Tetragonal LaGeGa from first principles

This crystal was modelled from LaGeSi (I-4m2; itself made from SmSi2 by substitution) by replacing Si by Ga.

The geometry is from PBE (VASP, 500 eV cutoff) under symmetry constraints. Values from the machine-learned potential MACE-MPA-0 and LDA (our DFT code) follow a separate relaxation.

Computing times, on virtual CPUs of a shared Intel Xeon (Granite Rapids) server
Method | k-points | One run
PBE (VASP) | 9×9×9 | not given
LDA (our DFT code) | 9×9×9 | 43 s on 1 CPU
r2SCAN+SOC (our DFT code) | 9×9×9 | 7.6 min on 2 CPUs
MACE-MPA-0 | n/a | under 1 s on 1 CPU
One run is the wall time to compute the 6-atom cell from scratch, at fixed geometry with those k-points, plus any analysis of its bands, orbitals and charges, which differs between methods.

The density of states is a broadened average over interpolated bands, and can be 20% or more from the value at the Fermi level itself.

data_LaGeGa
_symmetry_space_group_name_H-M 'I-4m2'
_symmetry_Int_Tables_number 119
_cell_length_a 4.392
_cell_length_b 4.392
_cell_length_c 14.741
_cell_angle_alpha 90
_cell_angle_beta 90
_cell_angle_gamma 90
loop_
_atom_site_label
_atom_site_fract_x
_atom_site_fract_y
_atom_site_fract_z
Ga1 0 0 0.083
Ge1 0.5 0 0.1659
La1 0 0 0.5
La2 0 0.5 0.25

Property | Method and value
Formation energy (eV/atom) | PBE gives −0.735, MACE-MPA-0 gives −0.756, LDA gives −0.782
Volume per atom (Å³) | PBE gives 23.70, MACE-MPA-0 gives 23.56, LDA gives 21.93
Density of states at E_F (states/eV per atom) | PBE gives 0.39, LDA gives 0.34

It has no band gap in PBE.

A sample of this composition has been made, with a cell that fits I41md (Ram et al., 2023).

At 0 K, MACE-MPA-0 finds it unstable, with imaginary vibration at the zone centre (down to 31i cm⁻¹).